Relaxed structures: TiNiSi4

One point defect at a time was put into TiNiSi4: Ti-on-Si antisite (10-fold site); Ni-on-Si antisite (10-fold site). The perfect cell has 24 atoms. Its lattice was held, and the atoms relaxed.

A neutral Ti-on-Si antisite (10-fold site) in TiNiSi4 (R-3m), 24-atom cell, relaxed in PBE (VASP):
{"group": "R3m", "cell": {"a": 7.344, "c": 22.913}, "sites": [["Ni", "3a", 0, 0, 0.5023], ["Ni", "9b", 0.1773, 0.3547, 0.8323], ["Si", "3a", 0, 0, 0.1116], ["Si", "3a", 0, 0, 0.4024], ["Si", "3a", 0, 0, 0.6031], ["Si", "9b", 0.0027, 0.5013, 0.3983], ["Si", "9b", 0.1668, 0.3336, 0.9347], ["Si", "9b", 0.1673, 0.3345, 0.4555], ["Si", "9b", 0.1673, 0.3346, 0.2157], ["Ti", "3a", 0, 0, 0.8712], ["Ti", "3a", 0, 0, 0.9953], ["Ti", "9b", 0.0065, 0.5033, 0.0015]]}

A neutral Ni-on-Si antisite (10-fold site) in TiNiSi4 (R-3m), 24-atom cell, relaxed in PBE (VASP):
{"group": "R3m", "cell": {"a": 7.344, "c": 22.913}, "sites": [["Ni", "3a", 0, 0, 0.5019], ["Ni", "3a", 0, 0, 0.8846], ["Ni", "9b", 0.1738, 0.3476, 0.8308], ["Si", "3a", 0, 0, 0.1159], ["Si", "3a", 0, 0, 0.4022], ["Si", "3a", 0, 0, 0.6017], ["Si", "9b", 0.0021, 0.501, 0.8809], ["Si", "9b", 0.0026, 0.5013, 0.3982], ["Si", "9b", 0.0134, 0.5067, 0.598], ["Si", "9b", 0.1696, 0.3391, 0.4568], ["Ti", "3a", 0, 0, 0.0007], ["Ti", "9b", 0.008, 0.504, 0.9997]]}
